Relaxed structures: SnGe4Se5

A uniaxial stress strained SnGe4Se5 along [100]. Positive strain is tensile. Indices refer to the conventional cell of the ordered crystal (C2/m). On the cubic axes of the simpler crystal in which Ge and Sn aren't told apart, [100] is of the type <332>. The atoms and the rest of the lattice relaxed, so that the only stress is the imposed one.

SnGe4Se5 (C2/m), unstable to distortion according to a learned potential, relaxed in r2SCAN (VASP):
{"group": "C2/m", "cell": {"a": 13.393, "b": 4.028, "c": 9.902, "beta": 119.54}, "sites": [["Ge", "4i", 0.1041, 0.5, 0.4078], ["Ge", "4i", 0.1962, 0, 0.7958], ["Se", "2c", 0, 0, 0.5], ["Se", "4i", 0.1077, 0.5, 0.8959], ["Se", "4i", 0.2035, 0, 0.3106], ["Sn", "2a", 0, 0, 0]]}

SnGe4Se5 (C2/m), unstable to distortion according to a learned potential, relaxed in GAM (VASP):
{"group": "C2/m", "cell": {"a": 14.054, "b": 4.189, "c": 10.339, "beta": 119.43}, "sites": [["Ge", "4i", 0.1154, 0.5, 0.4234], ["Ge", "4i", 0.1865, 0, 0.798], ["Se", "2c", 0, 0, 0.5], ["Se", "4i", 0.1109, 0.5, 0.9039], ["Se", "4i", 0.2033, 0, 0.3136], ["Sn", "2a", 0, 0, 0]]}

SnGe4Se5 (C2/m), -1% uniaxial strain along [100], relaxed in r2SCAN (VASP):
{"group": "C2/m", "cell": {"a": 13.258, "b": 4.041, "c": 9.896, "beta": 119.32}, "sites": [["Ge", "4i", 0.1032, 0.5, 0.4064], ["Ge", "4i", 0.1966, 0, 0.7952], ["Se", "2c", 0, 0, 0.5], ["Se", "4i", 0.1071, 0.5, 0.895], ["Se", "4i", 0.2034, 0, 0.3105], ["Sn", "2a", 0, 0, 0]]}

SnGe4Se5 (C2/m), -1% uniaxial strain along [100], relaxed in PBEsol (GPAW):
{"group": "C2/m", "cell": {"a": 13.089, "b": 3.997, "c": 9.782, "beta": 119.32}, "sites": [["Ge", "4i", 0.1002, 0.5, 0.4025], ["Ge", "4i", 0.1991, 0, 0.7945], ["Se", "2c", 0, 0, 0.5], ["Se", "4i", 0.1073, 0.5, 0.8941], ["Se", "4i", 0.2033, 0, 0.3104], ["Sn", "2a", 0, 0, 0]]}

SnGe4Se5 (C2/m), -1% uniaxial strain along [100], relaxed in GAM (VASP):
{"group": "C2/m", "cell": {"a": 13.928, "b": 4.198, "c": 10.333, "beta": 119.26}, "sites": [["Ge", "4i", 0.1148, 0.5, 0.422], ["Ge", "4i", 0.1863, 0, 0.7968], ["Se", "2c", 0, 0, 0.5], ["Se", "4i", 0.1101, 0.5, 0.9024], ["Se", "4i", 0.2032, 0, 0.3136], ["Sn", "2a", 0, 0, 0]]}

SnGe4Se5 (C2/m), -0.5% uniaxial strain along [100], relaxed in r2SCAN (VASP):
{"group": "C2/m", "cell": {"a": 13.325, "b": 4.034, "c": 9.9, "beta": 119.43}, "sites": [["Ge", "4i", 0.1038, 0.5, 0.4072], ["Ge", "4i", 0.1963, 0, 0.7955], ["Se", "2c", 0, 0, 0.5], ["Se", "4i", 0.1074, 0.5, 0.8955], ["Se", "4i", 0.2035, 0, 0.3106], ["Sn", "2a", 0, 0, 0]]}

SnGe4Se5 (C2/m), -0.5% uniaxial strain along [100], relaxed in PBEsol (GPAW):
{"group": "C2/m", "cell": {"a": 13.155, "b": 3.989, "c": 9.781, "beta": 119.43}, "sites": [["Ge", "4i", 0.1002, 0.5, 0.4026], ["Ge", "4i", 0.1991, 0, 0.7948], ["Se", "2c", 0, 0, 0.5], ["Se", "4i", 0.1074, 0.5, 0.8943], ["Se", "4i", 0.2033, 0, 0.3103], ["Sn", "2a", 0, 0, 0]]}

SnGe4Se5 (C2/m), -0.5% uniaxial strain along [100], relaxed in GAM (VASP):
{"group": "C2/m", "cell": {"a": 13.998, "b": 4.192, "c": 10.334, "beta": 119.38}, "sites": [["Ge", "4i", 0.115, 0.5, 0.4221], ["Ge", "4i", 0.1863, 0, 0.7971], ["Se", "2c", 0, 0, 0.5], ["Se", "4i", 0.1103, 0.5, 0.9028], ["Se", "4i", 0.2033, 0, 0.3134], ["Sn", "2a", 0, 0, 0]]}

SnGe4Se5 (C2/m), +0.5% uniaxial strain along [100], relaxed in r2SCAN (VASP):
{"group": "C2/m", "cell": {"a": 13.459, "b": 4.021, "c": 9.895, "beta": 119.64}, "sites": [["Ge", "4i", 0.104, 0.5, 0.4079], ["Ge", "4i", 0.1963, 0, 0.7961], ["Se", "2c", 0, 0, 0.5], ["Se", "4i", 0.1077, 0.5, 0.896], ["Se", "4i", 0.2034, 0, 0.3104], ["Sn", "2a", 0, 0, 0]]}

SnGe4Se5 (C2/m), +0.5% uniaxial strain along [100], relaxed in PBEsol (GPAW):
{"group": "C2/m", "cell": {"a": 13.288, "b": 3.975, "c": 9.779, "beta": 119.65}, "sites": [["Ge", "4i", 0.1004, 0.5, 0.403], ["Ge", "4i", 0.1992, 0, 0.7952], ["Se", "2c", 0, 0, 0.5], ["Se", "4i", 0.1076, 0.5, 0.8947], ["Se", "4i", 0.2034, 0, 0.3102], ["Sn", "2a", 0, 0, 0]]}

SnGe4Se5 (C2/m), +0.5% uniaxial strain along [100], relaxed in GAM (VASP):
{"group": "C2/m", "cell": {"a": 14.139, "b": 4.176, "c": 10.428, "beta": 119.49}, "sites": [["Ge", "4i", 0.1181, 0.5, 0.4082], ["Ge", "4i", 0.1666, 0, 0.7768], ["Se", "2c", 0, 0, 0.5], ["Se", "4i", 0.1002, 0.5, 0.886], ["Se", "4i", 0.1997, 0, 0.3121], ["Sn", "2a", 0, 0, 0]]}

SnGe4Se5 (C2/m), +1% uniaxial strain along [100], relaxed in r2SCAN (VASP):
{"group": "C2/m", "cell": {"a": 13.526, "b": 4.014, "c": 9.902, "beta": 119.75}, "sites": [["Ge", "4i", 0.1045, 0.5, 0.4088], ["Ge", "4i", 0.1964, 0, 0.7966], ["Se", "2c", 0, 0, 0.5], ["Se", "4i", 0.1081, 0.5, 0.8966], ["Se", "4i", 0.2035, 0, 0.3105], ["Sn", "2a", 0, 0, 0]]}

SnGe4Se5 (C2/m), +1% uniaxial strain along [100], relaxed in PBEsol (GPAW):
{"group": "C2/m", "cell": {"a": 13.354, "b": 3.968, "c": 9.778, "beta": 119.75}, "sites": [["Ge", "4i", 0.1005, 0.5, 0.4032], ["Ge", "4i", 0.1992, 0, 0.7955], ["Se", "2c", 0, 0, 0.5], ["Se", "4i", 0.1077, 0.5, 0.8949], ["Se", "4i", 0.2034, 0, 0.3101], ["Sn", "2a", 0, 0, 0]]}

SnGe4Se5 (C2/m), +1% uniaxial strain along [100], relaxed in GAM (VASP):
{"group": "C2/m", "cell": {"a": 14.209, "b": 4.177, "c": 10.35, "beta": 119.69}, "sites": [["Ge", "4i", 0.1158, 0.5, 0.4254], ["Ge", "4i", 0.1877, 0, 0.8002], ["Se", "2c", 0, 0, 0.5], ["Se", "4i", 0.1121, 0.5, 0.906], ["Se", "4i", 0.2033, 0, 0.3132], ["Sn", "2a", 0, 0, 0]]}

SnGe4Se5 (C2/m), +1% uniaxial strain along [100], other dimensions held, relaxed in r2SCAN (VASP):
{"group": "C2/m", "cell": {"a": 13.526, "b": 4.028, "c": 9.921, "beta": 119.77}, "sites": [["Ge", "4i", 0.1047, 0.5, 0.409], ["Ge", "4i", 0.1962, 0, 0.7966], ["Se", "2c", 0, 0, 0.5], ["Se", "4i", 0.1081, 0.5, 0.8966], ["Se", "4i", 0.2035, 0, 0.3106], ["Sn", "2a", 0, 0, 0]]}

SnGe4Se5 (C2/m), +1% uniaxial strain along [100], other dimensions held, relaxed in PBEsol (GPAW):
{"group": "C2/m", "cell": {"a": 13.354, "b": 3.982, "c": 9.803, "beta": 119.78}, "sites": [["Ge", "4i", 0.1006, 0.5, 0.4034], ["Ge", "4i", 0.199, 0, 0.7955], ["Se", "2c", 0, 0, 0.5], ["Se", "4i", 0.1077, 0.5, 0.8948], ["Se", "4i", 0.2034, 0, 0.3102], ["Sn", "2a", 0, 0, 0]]}

SnGe4Se5 (C2/m), +1% uniaxial strain along [100], other dimensions held, relaxed in GAM (VASP):
{"group": "C2/m", "cell": {"a": 14.209, "b": 4.187, "c": 10.376, "beta": 119.75}, "sites": [["Ge", "4i", 0.1159, 0.5, 0.4259], ["Ge", "4i", 0.1876, 0, 0.8004], ["Se", "2c", 0, 0, 0.5], ["Se", "4i", 0.1123, 0.5, 0.9062], ["Se", "4i", 0.2032, 0, 0.3133], ["Sn", "2a", 0, 0, 0]]}
